Relaxed structures: GaAl7N8

In GaAl7N8, every Ga atom was replaced by Sc or In. Each began in the structure of GaAl7N8, and the atoms and the lattice relaxed within its symmetry.

GaAl7N8 (P3m1), relaxed in r2SCAN (our DFT code):
{"group": "P3m1", "cell": {"a": 3.116, "c": 20.032}, "sites": [["Al", "1a", 0, 0, 0.1249], ["Al", "1a", 0, 0, 0.3732], ["Al", "1a", 0, 0, 0.8766], ["Al", "1c", "2/3", "1/3", 0.0007], ["Al", "1c", "2/3", "1/3", 0.249], ["Al", "1c", "2/3", "1/3", 0.4972], ["Al", "1c", "2/3", "1/3", 0.7524], ["Ga", "1a", 0, 0, 0.6253], ["N", "1a", 0, 0, 0.2196], ["N", "1a", 0, 0, 0.4679], ["N", "1a", 0, 0, 0.7235], ["N", "1a", 0, 0, 0.9713], ["N", "1c", "2/3", "1/3", 0.0955], ["N", "1c", "2/3", "1/3", 0.3438], ["N", "1c", "2/3", "1/3", 0.592], ["N", "1c", "2/3", "1/3", 0.8472]]}

GaAl7N8 (P3m1), relaxed in LDA (Quantum ESPRESSO):
{"group": "P3m1", "cell": {"a": 3.1, "c": 19.92}, "sites": [["Al", "1a", 0, 0, 0.1249], ["Al", "1a", 0, 0, 0.3733], ["Al", "1a", 0, 0, 0.8765], ["Al", "1c", "2/3", "1/3", 0.0007], ["Al", "1c", "2/3", "1/3", 0.2491], ["Al", "1c", "2/3", "1/3", 0.4974], ["Al", "1c", "2/3", "1/3", 0.7522], ["Ga", "1a", 0, 0, 0.6253], ["N", "1a", 0, 0, 0.2197], ["N", "1a", 0, 0, 0.4681], ["N", "1a", 0, 0, 0.7232], ["N", "1a", 0, 0, 0.9713], ["N", "1c", "2/3", "1/3", 0.0955], ["N", "1c", "2/3", "1/3", 0.3439], ["N", "1c", "2/3", "1/3", 0.5922], ["N", "1c", "2/3", "1/3", 0.8471]]}

GaAl7N8 (P3m1), relaxed in SCAN (VASP):
{"group": "P3m1", "cell": {"a": 3.111, "c": 19.996}, "sites": [["Al", "1a", 0, 0, 0.1249], ["Al", "1a", 0, 0, 0.3727], ["Al", "1a", 0, 0, 0.8768], ["Al", "1c", "2/3", "1/3", 0.0012], ["Al", "1c", "2/3", "1/3", 0.2485], ["Al", "1c", "2/3", "1/3", 0.4971], ["Al", "1c", "2/3", "1/3", 0.7525], ["Ga", "1a", 0, 0, 0.6254], ["N", "1a", 0, 0, 0.2194], ["N", "1a", 0, 0, 0.4677], ["N", "1a", 0, 0, 0.7238], ["N", "1a", 0, 0, 0.9717], ["N", "1c", "2/3", "1/3", 0.0958], ["N", "1c", "2/3", "1/3", 0.3432], ["N", "1c", "2/3", "1/3", 0.5919], ["N", "1c", "2/3", "1/3", 0.8473]]}

ScAl7N8 (P3m1), relaxed in r2SCAN (our DFT code):
{"group": "P3m1", "cell": {"a": 3.148, "c": 20.264}, "sites": [["Al", "1a", 0, 0, 0.125], ["Al", "1a", 0, 0, 0.369], ["Al", "1a", 0, 0, 0.881], ["Al", "1c", "2/3", "1/3", 0.003], ["Al", "1c", "2/3", "1/3", 0.247], ["Al", "1c", "2/3", "1/3", 0.4908], ["Al", "1c", "2/3", "1/3", 0.7592], ["N", "1a", 0, 0, 0.2188], ["N", "1a", 0, 0, 0.4628], ["N", "1a", 0, 0, 0.7304], ["N", "1a", 0, 0, 0.9748], ["N", "1c", "2/3", "1/3", 0.0968], ["N", "1c", "2/3", "1/3", 0.3408], ["N", "1c", "2/3", "1/3", 0.5837], ["N", "1c", "2/3", "1/3", 0.853], ["Sc", "1a", 0, 0, 0.624]]}

ScAl7N8 (P3m1), relaxed in LDA (Quantum ESPRESSO):
{"group": "P3m1", "cell": {"a": 3.13, "c": 20.112}, "sites": [["Al", "1a", 0, 0, 0.1249], ["Al", "1a", 0, 0, 0.3693], ["Al", "1a", 0, 0, 0.8804], ["Al", "1c", "2/3", "1/3", 0.0026], ["Al", "1c", "2/3", "1/3", 0.2471], ["Al", "1c", "2/3", "1/3", 0.4914], ["Al", "1c", "2/3", "1/3", 0.7584], ["N", "1a", 0, 0, 0.219], ["N", "1a", 0, 0, 0.4634], ["N", "1a", 0, 0, 0.7297], ["N", "1a", 0, 0, 0.9745], ["N", "1c", "2/3", "1/3", 0.0968], ["N", "1c", "2/3", "1/3", 0.3412], ["N", "1c", "2/3", "1/3", 0.5846], ["N", "1c", "2/3", "1/3", 0.8525], ["Sc", "1a", 0, 0, 0.6242]]}

ScAl7N8 (P3m1), relaxed in SCAN (VASP):
{"group": "P3m1", "cell": {"a": 3.143, "c": 20.241}, "sites": [["Al", "1a", 0, 0, 0.1246], ["Al", "1a", 0, 0, 0.3686], ["Al", "1a", 0, 0, 0.8815], ["Al", "1c", "2/3", "1/3", 0.0033], ["Al", "1c", "2/3", "1/3", 0.2462], ["Al", "1c", "2/3", "1/3", 0.4906], ["Al", "1c", "2/3", "1/3", 0.7596], ["N", "1a", 0, 0, 0.2182], ["N", "1a", 0, 0, 0.4626], ["N", "1a", 0, 0, 0.731], ["N", "1a", 0, 0, 0.9752], ["N", "1c", "2/3", "1/3", 0.0968], ["N", "1c", "2/3", "1/3", 0.3402], ["N", "1c", "2/3", "1/3", 0.5835], ["N", "1c", "2/3", "1/3", 0.8534], ["Sc", "1a", 0, 0, 0.6245]]}

InAl7N8 (P3m1), relaxed in r2SCAN (our DFT code):
{"group": "P3m1", "cell": {"a": 3.154, "c": 20.443}, "sites": [["Al", "1a", 0, 0, 0.1252], ["Al", "1a", 0, 0, 0.3675], ["Al", "1a", 0, 0, 0.8829], ["Al", "1c", "2/3", "1/3", 0.0041], ["Al", "1c", "2/3", "1/3", 0.2463], ["Al", "1c", "2/3", "1/3", 0.4884], ["Al", "1c", "2/3", "1/3", 0.7618], ["In", "1a", 0, 0, 0.6265], ["N", "1a", 0, 0, 0.2178], ["N", "1a", 0, 0, 0.4601], ["N", "1a", 0, 0, 0.734], ["N", "1a", 0, 0, 0.9755], ["N", "1c", "2/3", "1/3", 0.0967], ["N", "1c", "2/3", "1/3", 0.3389], ["N", "1c", "2/3", "1/3", 0.58], ["N", "1c", "2/3", "1/3", 0.8545]]}

InAl7N8 (P3m1), relaxed in LDA (Quantum ESPRESSO):
{"group": "P3m1", "cell": {"a": 3.135, "c": 20.306}, "sites": [["Al", "1a", 0, 0, 0.1251], ["Al", "1a", 0, 0, 0.3678], ["Al", "1a", 0, 0, 0.8825], ["Al", "1c", "2/3", "1/3", 0.0038], ["Al", "1c", "2/3", "1/3", 0.2464], ["Al", "1c", "2/3", "1/3", 0.4888], ["Al", "1c", "2/3", "1/3", 0.7612], ["In", "1a", 0, 0, 0.6267], ["N", "1a", 0, 0, 0.2179], ["N", "1a", 0, 0, 0.4605], ["N", "1a", 0, 0, 0.7333], ["N", "1a", 0, 0, 0.9753], ["N", "1c", "2/3", "1/3", 0.0966], ["N", "1c", "2/3", "1/3", 0.3392], ["N", "1c", "2/3", "1/3", 0.5807], ["N", "1c", "2/3", "1/3", 0.854]]}

InAl7N8 (P3m1), relaxed in SCAN (VASP):
{"group": "P3m1", "cell": {"a": 3.147, "c": 20.408}, "sites": [["Al", "1a", 0, 0, 0.1252], ["Al", "1a", 0, 0, 0.367], ["Al", "1a", 0, 0, 0.8833], ["Al", "1c", "2/3", "1/3", 0.0043], ["Al", "1c", "2/3", "1/3", 0.246], ["Al", "1c", "2/3", "1/3", 0.4879], ["Al", "1c", "2/3", "1/3", 0.7622], ["In", "1a", 0, 0, 0.6268], ["N", "1a", 0, 0, 0.2176], ["N", "1a", 0, 0, 0.4595], ["N", "1a", 0, 0, 0.7345], ["N", "1a", 0, 0, 0.9758], ["N", "1c", "2/3", "1/3", 0.0967], ["N", "1c", "2/3", "1/3", 0.3385], ["N", "1c", "2/3", "1/3", 0.5797], ["N", "1c", "2/3", "1/3", 0.8549]]}

InAl7N8 (P3m1), held on the lattice of GaAl7N8, relaxed in r2SCAN (our DFT code):
{"group": "P3m1", "cell": {"a": 3.116, "c": 20.032}, "sites": [["Al", "1a", 0, 0, 0.1249], ["Al", "1a", 0, 0, 0.3669], ["Al", "1a", 0, 0, 0.8829], ["Al", "1c", "2/3", "1/3", 0.0039], ["Al", "1c", "2/3", "1/3", 0.2459], ["Al", "1c", "2/3", "1/3", 0.4877], ["Al", "1c", "2/3", "1/3", 0.7618], ["In", "1a", 0, 0, 0.6268], ["N", "1a", 0, 0, 0.218], ["N", "1a", 0, 0, 0.46], ["N", "1a", 0, 0, 0.7345], ["N", "1a", 0, 0, 0.9759], ["N", "1c", "2/3", "1/3", 0.0969], ["N", "1c", "2/3", "1/3", 0.339], ["N", "1c", "2/3", "1/3", 0.5798], ["N", "1c", "2/3", "1/3", 0.855]]}

InAl7N8 (P3m1), held on the lattice of GaAl7N8, relaxed in LDA (Quantum ESPRESSO):
{"group": "P3m1", "cell": {"a": 3.1, "c": 19.92}, "sites": [["Al", "1a", 0, 0, 0.1249], ["Al", "1a", 0, 0, 0.3673], ["Al", "1a", 0, 0, 0.8825], ["Al", "1c", "2/3", "1/3", 0.0037], ["Al", "1c", "2/3", "1/3", 0.2461], ["Al", "1c", "2/3", "1/3", 0.4882], ["Al", "1c", "2/3", "1/3", 0.7612], ["In", "1a", 0, 0, 0.6269], ["N", "1a", 0, 0, 0.2181], ["N", "1a", 0, 0, 0.4605], ["N", "1a", 0, 0, 0.7338], ["N", "1a", 0, 0, 0.9757], ["N", "1c", "2/3", "1/3", 0.0969], ["N", "1c", "2/3", "1/3", 0.3393], ["N", "1c", "2/3", "1/3", 0.5805], ["N", "1c", "2/3", "1/3", 0.8546]]}

InAl7N8 (P3m1), held on the lattice of GaAl7N8, relaxed in SCAN (VASP):
{"group": "P3m1", "cell": {"a": 3.111, "c": 19.997}, "sites": [["Al", "1a", 0, 0, 0.1241], ["Al", "1a", 0, 0, 0.3678], ["Al", "1a", 0, 0, 0.8823], ["Al", "1c", "2/3", "1/3", 0.003], ["Al", "1c", "2/3", "1/3", 0.246], ["Al", "1c", "2/3", "1/3", 0.4886], ["Al", "1c", "2/3", "1/3", 0.7618], ["In", "1a", 0, 0, 0.6274], ["N", "1a", 0, 0, 0.2175], ["N", "1a", 0, 0, 0.4609], ["N", "1a", 0, 0, 0.7348], ["N", "1a", 0, 0, 0.9752], ["N", "1c", "2/3", "1/3", 0.0961], ["N", "1c", "2/3", "1/3", 0.3394], ["N", "1c", "2/3", "1/3", 0.5805], ["N", "1c", "2/3", "1/3", 0.8546]]}
